Relaxed structures: In3Al3PAs5

In In3Al3PAs5, every As atom was replaced by N or Sb. Each began in the structure of In3Al3PAs5, and the atoms and the lattice relaxed within its symmetry.

In3Al3PAs5 (P3m1), relaxed in r2SCAN (our DFT code):
{"group": "P3m1", "cell": {"a": 4.129, "c": 20.418}, "sites": [["Al", "1a", 0, 0, 0.1642], ["Al", "1a", 0, 0, 0.5006], ["Al", "1a", 0, 0, 0.8371], ["As", "1a", 0, 0, 0.2844], ["As", "1a", 0, 0, 0.6208], ["As", "1c", "2/3", "1/3", 0.1269], ["As", "1c", "2/3", "1/3", 0.4633], ["As", "1c", "2/3", "1/3", 0.7995], ["In", "1c", "2/3", "1/3", 0.3337], ["In", "1c", "2/3", "1/3", 0.6701], ["In", "1c", "2/3", "1/3", 0.9971], ["P", "1a", 0, 0, 0.9533]]}

In3Al3PAs5 (P3m1), relaxed in PBEsol (VASP):
{"group": "P3m1", "cell": {"a": 4.124, "c": 20.361}, "sites": [["Al", "1a", 0, 0, 0.1639], ["Al", "1a", 0, 0, 0.5004], ["Al", "1a", 0, 0, 0.8372], ["As", "1a", 0, 0, 0.2845], ["As", "1a", 0, 0, 0.6211], ["As", "1c", "2/3", "1/3", 0.1266], ["As", "1c", "2/3", "1/3", 0.4632], ["As", "1c", "2/3", "1/3", 0.7996], ["In", "1c", "2/3", "1/3", 0.3337], ["In", "1c", "2/3", "1/3", 0.6702], ["In", "1c", "2/3", "1/3", 0.9969], ["P", "1a", 0, 0, 0.9536]]}

In3Al3PAs5 (P3m1), relaxed in LDA (GPAW):
{"group": "P3m1", "cell": {"a": 4.084, "c": 20.165}, "sites": [["Al", "1a", 0, 0, 0.164], ["Al", "1a", 0, 0, 0.5004], ["Al", "1a", 0, 0, 0.837], ["As", "1a", 0, 0, 0.2848], ["As", "1a", 0, 0, 0.6212], ["As", "1c", "2/3", "1/3", 0.1265], ["As", "1c", "2/3", "1/3", 0.463], ["As", "1c", "2/3", "1/3", 0.7993], ["In", "1c", "2/3", "1/3", 0.3338], ["In", "1c", "2/3", "1/3", 0.6702], ["In", "1c", "2/3", "1/3", 0.9971], ["P", "1a", 0, 0, 0.9538]]}

In3Al3PAs5 (P3m1), relaxed in MS-PBEl (VASP):
{"group": "P3m1", "cell": {"a": 4.155, "c": 20.523}, "sites": [["Al", "1a", 0, 0, 0.1642], ["Al", "1a", 0, 0, 0.5005], ["Al", "1a", 0, 0, 0.8372], ["As", "1a", 0, 0, 0.2846], ["As", "1a", 0, 0, 0.6209], ["As", "1c", "2/3", "1/3", 0.1269], ["As", "1c", "2/3", "1/3", 0.463], ["As", "1c", "2/3", "1/3", 0.7994], ["In", "1c", "2/3", "1/3", 0.3335], ["In", "1c", "2/3", "1/3", 0.6699], ["In", "1c", "2/3", "1/3", 0.9973], ["P", "1a", 0, 0, 0.9534]]}

In3Al3PN5 (P3m1), relaxed in r2SCAN (our DFT code):
{"group": "P3m1", "cell": {"a": 3.379, "c": 17.268}, "sites": [["Al", "1a", 0, 0, 0.1844], ["Al", "1a", 0, 0, 0.4967], ["Al", "1a", 0, 0, 0.8081], ["In", "1c", "2/3", "1/3", 0.0279], ["In", "1c", "2/3", "1/3", 0.3397], ["In", "1c", "2/3", "1/3", 0.6514], ["N", "1a", 0, 0, 0.292], ["N", "1a", 0, 0, 0.6051], ["N", "1c", "2/3", "1/3", 0.1537], ["N", "1c", "2/3", "1/3", 0.4668], ["N", "1c", "2/3", "1/3", 0.78], ["P", "1a", 0, 0, 0.9453]]}

In3Al3PN5 (P3m1), relaxed in PBEsol (VASP):
{"group": "P3m1", "cell": {"a": 3.358, "c": 17.371}, "sites": [["Al", "1a", 0, 0, 0.1852], ["Al", "1a", 0, 0, 0.4963], ["Al", "1a", 0, 0, 0.8062], ["In", "1c", "2/3", "1/3", 0.0297], ["In", "1c", "2/3", "1/3", 0.3406], ["In", "1c", "2/3", "1/3", 0.6512], ["N", "1a", 0, 0, 0.2925], ["N", "1a", 0, 0, 0.6045], ["N", "1c", "2/3", "1/3", 0.1546], ["N", "1c", "2/3", "1/3", 0.4666], ["N", "1c", "2/3", "1/3", 0.7794], ["P", "1a", 0, 0, 0.9441]]}

In3Al3PN5 (P3m1), relaxed in MS-PBEl (VASP):
{"group": "P3m1", "cell": {"a": 3.391, "c": 17.398}, "sites": [["Al", "1a", 0, 0, 0.1842], ["Al", "1a", 0, 0, 0.4965], ["Al", "1a", 0, 0, 0.8078], ["In", "1c", "2/3", "1/3", 0.0283], ["In", "1c", "2/3", "1/3", 0.3398], ["In", "1c", "2/3", "1/3", 0.6516], ["N", "1a", 0, 0, 0.2915], ["N", "1a", 0, 0, 0.6047], ["N", "1c", "2/3", "1/3", 0.154], ["N", "1c", "2/3", "1/3", 0.4669], ["N", "1c", "2/3", "1/3", 0.7805], ["P", "1a", 0, 0, 0.9452]]}

In3Al3PSb5 (P3m1), relaxed in r2SCAN (our DFT code):
{"group": "P3m1", "cell": {"a": 4.411, "c": 21.802}, "sites": [["Al", "1a", 0, 0, 0.1596], ["Al", "1a", 0, 0, 0.502], ["Al", "1a", 0, 0, 0.8452], ["In", "1c", "2/3", "1/3", 0.3325], ["In", "1c", "2/3", "1/3", 0.6749], ["In", "1c", "2/3", "1/3", 0.9893], ["P", "1a", 0, 0, 0.9544], ["Sb", "1a", 0, 0, 0.2822], ["Sb", "1a", 0, 0, 0.6244], ["Sb", "1c", "2/3", "1/3", 0.12], ["Sb", "1c", "2/3", "1/3", 0.4623], ["Sb", "1c", "2/3", "1/3", 0.8043]]}

In3Al3PSb5 (P3m1), relaxed in PBEsol (VASP):
{"group": "P3m1", "cell": {"a": 4.398, "c": 21.706}, "sites": [["Al", "1a", 0, 0, 0.1591], ["Al", "1a", 0, 0, 0.502], ["Al", "1a", 0, 0, 0.8455], ["In", "1c", "2/3", "1/3", 0.3324], ["In", "1c", "2/3", "1/3", 0.6753], ["In", "1c", "2/3", "1/3", 0.9886], ["P", "1a", 0, 0, 0.9551], ["Sb", "1a", 0, 0, 0.2822], ["Sb", "1a", 0, 0, 0.6248], ["Sb", "1c", "2/3", "1/3", 0.1195], ["Sb", "1c", "2/3", "1/3", 0.4621], ["Sb", "1c", "2/3", "1/3", 0.8045]]}

In3Al3PSb5 (P3m1), relaxed in LDA (GPAW):
{"group": "P3m1", "cell": {"a": 4.346, "c": 21.451}, "sites": [["Al", "1a", 0, 0, 0.1593], ["Al", "1a", 0, 0, 0.5019], ["Al", "1a", 0, 0, 0.8451], ["In", "1c", "2/3", "1/3", 0.3325], ["In", "1c", "2/3", "1/3", 0.6751], ["In", "1c", "2/3", "1/3", 0.989], ["P", "1a", 0, 0, 0.9553], ["Sb", "1a", 0, 0, 0.2825], ["Sb", "1a", 0, 0, 0.6248], ["Sb", "1c", "2/3", "1/3", 0.1196], ["Sb", "1c", "2/3", "1/3", 0.462], ["Sb", "1c", "2/3", "1/3", 0.8041]]}

In3Al3PSb5 (P3m1), relaxed in MS-PBEl (VASP):
{"group": "P3m1", "cell": {"a": 4.433, "c": 21.882}, "sites": [["Al", "1a", 0, 0, 0.1595], ["Al", "1a", 0, 0, 0.5019], ["Al", "1a", 0, 0, 0.8453], ["In", "1c", "2/3", "1/3", 0.3323], ["In", "1c", "2/3", "1/3", 0.675], ["In", "1c", "2/3", "1/3", 0.9891], ["P", "1a", 0, 0, 0.9545], ["Sb", "1a", 0, 0, 0.2826], ["Sb", "1a", 0, 0, 0.6248], ["Sb", "1c", "2/3", "1/3", 0.1198], ["Sb", "1c", "2/3", "1/3", 0.462], ["Sb", "1c", "2/3", "1/3", 0.8041]]}

In3Al3PSb5 (P3m1), held on the lattice of In3Al3PAs5, relaxed in r2SCAN (our DFT code):
{"group": "P3m1", "cell": {"a": 4.129, "c": 20.418}, "sites": [["Al", "1a", 0, 0, 0.1582], ["Al", "1a", 0, 0, 0.5009], ["Al", "1a", 0, 0, 0.8455], ["In", "1c", "2/3", "1/3", 0.3336], ["In", "1c", "2/3", "1/3", 0.6763], ["In", "1c", "2/3", "1/3", 0.9892], ["P", "1a", 0, 0, 0.9563], ["Sb", "1a", 0, 0, 0.2804], ["Sb", "1a", 0, 0, 0.6231], ["Sb", "1c", "2/3", "1/3", 0.1196], ["Sb", "1c", "2/3", "1/3", 0.4627], ["Sb", "1c", "2/3", "1/3", 0.8051]]}

In3Al3PSb5 (P3m1), held on the lattice of In3Al3PAs5, relaxed in PBEsol (VASP):
{"group": "P3m1", "cell": {"a": 4.125, "c": 20.366}, "sites": [["Al", "1a", 0, 0, 0.1575], ["Al", "1a", 0, 0, 0.501], ["Al", "1a", 0, 0, 0.8462], ["In", "1c", "2/3", "1/3", 0.3334], ["In", "1c", "2/3", "1/3", 0.6768], ["In", "1c", "2/3", "1/3", 0.9882], ["P", "1a", 0, 0, 0.9574], ["Sb", "1a", 0, 0, 0.2802], ["Sb", "1a", 0, 0, 0.6236], ["Sb", "1c", "2/3", "1/3", 0.1188], ["Sb", "1c", "2/3", "1/3", 0.4624], ["Sb", "1c", "2/3", "1/3", 0.8055]]}

In3Al3PSb5 (P3m1), held on the lattice of In3Al3PAs5, relaxed in MS-PBEl (VASP):
{"group": "P3m1", "cell": {"a": 4.155, "c": 20.524}, "sites": [["Al", "1a", 0, 0, 0.1583], ["Al", "1a", 0, 0, 0.501], ["Al", "1a", 0, 0, 0.8456], ["In", "1c", "2/3", "1/3", 0.3333], ["In", "1c", "2/3", "1/3", 0.6761], ["In", "1c", "2/3", "1/3", 0.9892], ["P", "1a", 0, 0, 0.9565], ["Sb", "1a", 0, 0, 0.281], ["Sb", "1a", 0, 0, 0.6237], ["Sb", "1c", "2/3", "1/3", 0.1194], ["Sb", "1c", "2/3", "1/3", 0.4621], ["Sb", "1c", "2/3", "1/3", 0.8047]]}
